Relaxed structures: Ta2NbSi2

In Ta2NbSi2, every Si atom was replaced by Ga, Ge or Sn. Each began in the structure of Ta2NbSi2, and the atoms and the lattice relaxed within its symmetry.

Ta2NbSi2 (P4/mbm), relaxed in PBEsol (our DFT code):
{"group": "P4/mbm", "cell": {"a": 6.679, "c": 3.479}, "sites": [["Nb", "2a", 0, 0, 0], ["Si", "4g", 0.1284, 0.3716, 0], ["Ta", "4h", 0.1697, 0.6697, 0.5]]}

Ta2NbSi2 (P4/mbm), relaxed in MS-PBEl (VASP):
{"group": "P4/mbm", "cell": {"a": 6.7, "c": 3.491}, "sites": [["Nb", "2a", 0, 0, 0], ["Si", "4g", 0.1284, 0.3716, 0], ["Ta", "4h", 0.1697, 0.6697, 0.5]]}

Ta2NbSi2 (P4/mbm), relaxed in HISS (our DFT code):
{"group": "P4/mbm", "cell": {"a": 6.65, "c": 3.506}, "sites": [["Nb", "2a", 0, 0, 0], ["Si", "4g", 0.1278, 0.3722, 0], ["Ta", "4h", 0.1707, 0.6707, 0.5]]}

Ta2NbGa2 (P4/mbm), relaxed in PBEsol (our DFT code):
{"group": "P4/mbm", "cell": {"a": 6.84, "c": 3.478}, "sites": [["Ga", "4g", 0.1259, 0.3741, 0], ["Nb", "2a", 0, 0, 0], ["Ta", "4h", 0.1752, 0.6752, 0.5]]}

Ta2NbGa2 (P4/mbm), relaxed in MS-PBEl (VASP):
{"group": "P4/mbm", "cell": {"a": 6.868, "c": 3.483}, "sites": [["Ga", "4g", 0.1261, 0.3739, 0], ["Nb", "2a", 0, 0, 0], ["Ta", "4h", 0.1752, 0.6752, 0.5]]}

Ta2NbGe2 (P4/mbm), relaxed in PBEsol (our DFT code):
{"group": "P4/mbm", "cell": {"a": 6.807, "c": 3.522}, "sites": [["Ge", "4g", 0.1347, 0.3653, 0], ["Nb", "2a", 0, 0, 0], ["Ta", "4h", 0.165, 0.665, 0.5]]}

Ta2NbGe2 (P4/mbm), relaxed in MS-PBEl (VASP):
{"group": "P4/mbm", "cell": {"a": 6.843, "c": 3.514}, "sites": [["Ge", "4g", 0.1364, 0.3636, 0], ["Nb", "2a", 0, 0, 0], ["Ta", "4h", 0.1634, 0.6634, 0.5]]}

Ta2NbSn2 (P4/mbm), unstable to distortion according to a learned potential, relaxed in r2SCAN (our DFT code):
{"group": "P4/mbm", "cell": {"a": 7.306, "c": 3.689}, "sites": [["Nb", "2a", 0, 0, 0], ["Sn", "4g", 0.1421, 0.3579, 0], ["Ta", "4h", 0.157, 0.657, 0.5]]}

Ta2NbSn2 (P4/mbm), unstable to distortion according to a learned potential, relaxed in MS-PBEl (VASP):
{"group": "P4/mbm", "cell": {"a": 7.318, "c": 3.637}, "sites": [["Nb", "2a", 0, 0, 0], ["Sn", "4g", 0.1424, 0.3576, 0], ["Ta", "4h", 0.1562, 0.6562, 0.5]]}

Ta2NbSn2 (P4/mbm), unstable to distortion according to a learned potential, relaxed in HISS (our DFT code):
{"group": "P4/mbm", "cell": {"a": 7.21, "c": 3.714}, "sites": [["Nb", "2a", 0, 0, 0], ["Sn", "4g", 0.1397, 0.3603, 0], ["Ta", "4h", 0.1611, 0.6611, 0.5]]}

Ta2NbSn2 (P4/mbm), unstable to distortion according to a learned potential, relaxed in HSE06 (our DFT code):
{"group": "P4/mbm", "cell": {"a": 7.25, "c": 3.715}, "sites": [["Nb", "2a", 0, 0, 0], ["Sn", "4g", 0.1413, 0.3587, 0], ["Ta", "4h", 0.1589, 0.6589, 0.5]]}

Ta2NbGa2 (P4/mbm), held on the lattice of Ta2NbSi2, relaxed in PBEsol (our DFT code):
{"group": "P4/mbm", "cell": {"a": 6.679, "c": 3.479}, "sites": [["Ga", "4g", 0.126, 0.374, 0], ["Nb", "2a", 0, 0, 0], ["Ta", "4h", 0.1753, 0.6753, 0.5]]}

Ta2NbGa2 (P4/mbm), held on the lattice of Ta2NbSi2, relaxed in r2SCAN (our DFT code):
{"group": "P4/mbm", "cell": {"a": 6.699, "c": 3.503}, "sites": [["Ga", "4g", 0.1258, 0.3742, 0], ["Nb", "2a", 0, 0, 0], ["Ta", "4h", 0.1753, 0.6753, 0.5]]}

Ta2NbGa2 (P4/mbm), held on the lattice of Ta2NbSi2, relaxed in MS-PBEl (VASP):
{"group": "P4/mbm", "cell": {"a": 6.7, "c": 3.491}, "sites": [["Ga", "4g", 0.1258, 0.3742, 0], ["Nb", "2a", 0, 0, 0], ["Ta", "4h", 0.1756, 0.6756, 0.5]]}

Ta2NbGa2 (P4/mbm), held on the lattice of Ta2NbSi2, relaxed in HSE06 (our DFT code):
{"group": "P4/mbm", "cell": {"a": 6.675, "c": 3.512}, "sites": [["Ga", "4g", 0.1262, 0.3738, 0], ["Nb", "2a", 0, 0, 0], ["Ta", "4h", 0.1752, 0.6752, 0.5]]}
